Relaxed structures: ZrGeO4

In ZrGeO4, a fraction x of the Zr atoms was replaced by Ti. Every composition used one cell of 12 atoms with 2 of these sites, and the atoms and the lattice relaxed.

ZrGeO4 (I41/a), relaxed in vdW-DF3-opt2 (Quantum ESPRESSO):
{"group": "I4_1/a", "origin": 2, "cell": {"a": 4.891, "c": 10.608}, "sites": [["Ge", "4b", 0, 0.25, 0.625], ["O", "16f", 0.1736, 0.4823, 0.2926], ["Zr", "4a", 0, 0.25, 0.125]]}

ZrTiGe2O8 (I-4), relaxed in HSE06 (our DFT code):
{"group": "I-4", "cell": {"a": 4.77, "c": 10.419}, "sites": [["Ge", "2b", 0, 0, 0.5], ["Ge", "2c", 0, 0.5, 0.25], ["O", "8g", 0.1763, 0.7329, 0.5843], ["O", "8g", 0.1883, 0.2262, 0.1724], ["Ti", "2d", 0, 0.5, 0.75], ["Zr", "2a", 0, 0, 0]]}

ZrTiGe2O8 (I-4), relaxed in PBEsol (our DFT code):
{"group": "I-4", "cell": {"a": 4.782, "c": 10.392}, "sites": [["Ge", "2b", 0, 0, 0.5], ["Ge", "2c", 0, 0.5, 0.25], ["O", "8g", 0.1778, 0.7328, 0.5857], ["O", "8g", 0.1891, 0.2257, 0.1709], ["Ti", "2d", 0, 0.5, 0.75], ["Zr", "2a", 0, 0, 0]]}

ZrTiGe2O8 (I-4), relaxed in vdW-DF3-opt2 (Quantum ESPRESSO):
{"group": "I-4", "cell": {"a": 4.807, "c": 10.465}, "sites": [["Ge", "2b", 0, 0, 0.5], ["Ge", "2c", 0, 0.5, 0.25], ["O", "8g", 0.177, 0.7321, 0.5851], ["O", "8g", 0.1882, 0.2251, 0.1712], ["Ti", "2d", 0, 0.5, 0.75], ["Zr", "2a", 0, 0, 0]]}

TiGeO4 (I41/a), relaxed in HSE06 (our DFT code):
{"group": "I4_1/a", "origin": 2, "cell": {"a": 4.675, "c": 10.296}, "sites": [["Ge", "4a", 0, 0.25, 0.125], ["O", "16f", 0.1949, 0.4772, 0.7951], ["Ti", "4b", 0, 0.25, 0.625]]}

TiGeO4 (I41/a), relaxed in vdW-DF3-opt2 (Quantum ESPRESSO):
{"group": "I4_1/a", "origin": 2, "cell": {"a": 4.721, "c": 10.295}, "sites": [["Ge", "4b", 0, 0.25, 0.625], ["O", "16f", 0.1926, 0.4755, 0.2934], ["Ti", "4a", 0, 0.25, 0.125]]}
